Relaxed structures: SrSnHfTiO6

In SrSnHfTiO6, every Hf atom was replaced by Zr or Nb. Each began in the structure of SrSnHfTiO6, and the atoms and the lattice relaxed within its symmetry.

SrSnZrTiO6 (F-43m), unstable to distortion according to a learned potential, relaxed in PBE (Quantum ESPRESSO):
{"group": "F-43m", "cell": {"a": 8.107}, "sites": [["O", "24f", 0, 0, 0.2573], ["Sn", "4d", 0.25, 0.25, 0.75], ["Sr", "4c", 0.25, 0.25, 0.25], ["Ti", "4b", 0, 0, 0.5], ["Zr", "4a", 0, 0, 0]]}

SrSnNbTiO6 (F-43m), unstable to distortion according to a learned potential, relaxed in PBE (Quantum ESPRESSO):
{"group": "F-43m", "cell": {"a": 8.01}, "sites": [["Nb", "4a", 0, 0, 0], ["O", "24f", 0, 0, 0.2514], ["Sn", "4d", 0.25, 0.25, 0.75], ["Sr", "4c", 0.25, 0.25, 0.25], ["Ti", "4b", 0, 0, 0.5]]}
